Monoclinic FeMn2F10 from first principles

The starting structure is that of CaFe2F10 (Pc), with the Fe on one of its sites replaced by Mn, and Ca replaced by Mn.

VASP relaxed the atoms and the lattice in PBE+U, with PBE PAW potentials (F, Mn_pv, Fe_pv), a 520 eV cutoff, Gaussian smearing of 0.05 eV, U = 3.9 eV on Mn d, U = 5.3 eV on Fe d and 5×3×3 k-points along the computed cell's own vectors. r2SCAN was run once at that geometry, with no U, from the same starting spins. The spins are collinear and spin–orbit coupling is left out, so no moment has an orbital part. An atom's moment is the part within a sphere round it, so the atoms' moments needn't add up to the cell's. In a test, such moments on V to Ni lay typically 0.2 to 0.4 μB from measured ordered moments. In a test, a search of spin orders like the one below ended with antiparallel spins for three in four known antiferromagnets, and with parallel ones for seven in eight ferromagnets.

Computing times, on virtual CPUs of a shared Intel Xeon server
Method | k-points | Work | Runs | Total CPU time
PBE+U (VASP) | 5×3×3 | 1 cell of 26 atoms, relaxed | 5 | 3.9 h
r2SCAN (VASP) | 5×3×3 | 1 cell of 26 atoms, fixed geometry | 1 | 2 h
A total includes any relaxation, mostly from another method's geometry, and further runs for band edges, spin states, other properties or references, whose cells and meshes can differ.

The atoms moved far, or the cell changed much in shape, as it relaxed. So its bonds may not be those of the starting structure. The PBE+U formation energy is against the pure elements, each relaxed by the same method but with no U on Mn or Fe. It includes the fitted corrections of Wang et al. (2021) that the Materials Project uses: −0.462 eV for each F, −1.668 eV for each Mn and −2.256 eV for each Fe. In a test on known compounds, such values lay typically 0.05 eV per atom from measured enthalpies, and over 0.18 in one case of ten. It doesn't show whether the crystal is stable against other compounds.

The crystal is monoclinic (Pc). Its 26-atom cell in POSCAR format:
FeMn2F10
1.0
5.2437 0 0.2348
0 9.7417 0
-2.4075 0 6.9622
F Mn Fe
20 4 2
Direct
0.6499 0.147 0.4713
0.3743 0.6239 0.896
0.3743 0.3761 0.396
0.6499 0.853 0.9713
0.6244 0.8803 0.6089
0.3518 0.3459 0.0341
0.3518 0.6541 0.5341
0.6244 0.1197 0.1089
0.8093 0.6567 0.7888
0.2052 0.1307 0.6186
0.2052 0.8693 0.1186
0.8093 0.3433 0.2888
0.8147 0.3835 0.8817
0.1829 0.8532 0.7118
0.1829 0.1468 0.2118
0.8147 0.6165 0.3817
0.9065 0.0614 0.855
0.0945 0.4398 0.6437
0.0945 0.5602 0.1437
0.9065 0.9386 0.355
0.4989 0.7546 0.7489
0.4989 0.2454 0.2489
0.079 0.4973 0.89
0.079 0.5027 0.39
0.9379 0.0139 0.6055
0.9379 0.9861 0.1055

Spin moments in μB, in the same order of atoms:
PBE+U: 0.04 −0.01 −0.01 0.04 0.01 0.01 0.01 0.01 0.00 0.23 0.23 0.00 −0.02 0.04 0.04 −0.02 0.13 0.00 0.00 0.13 3.15 3.15 3.80 3.80 4.38 4.38
r2SCAN: 0.08 0.02 0.02 0.08 0.04 0.04 0.04 0.04 0.03 0.29 0.29 0.03 0.02 0.08 0.08 0.02 0.17 0.02 0.02 0.17 3.06 3.06 3.66 3.66 4.21 4.21

Net spin moment of the 26-atom cell: PBE+U gives 24.00 μB, r2SCAN gives 24.00 μB
Formation energy: PBE+U gives −2.574 eV/atom
Volume: PBE+U gives 13.89 Å³ per atom

In PBE+U the state given has parallel spins, and a gap at the computed k-points. Its spins started with sizes of 5 μB on Mn and 5 μB on Fe. The crystal was first relaxed from a start with parallel spins, and two other patterns of signs were then tried at that geometry. The first state is the one given. The nearest other had antiparallel spins that cancel, and lay 25 meV per atom of Fe or Mn above it. An order that wasn't tried may lie lower. The relaxation kept the symmetry of the atoms and their starting spins. Any distortions of under 0.02 Å were then averaged out.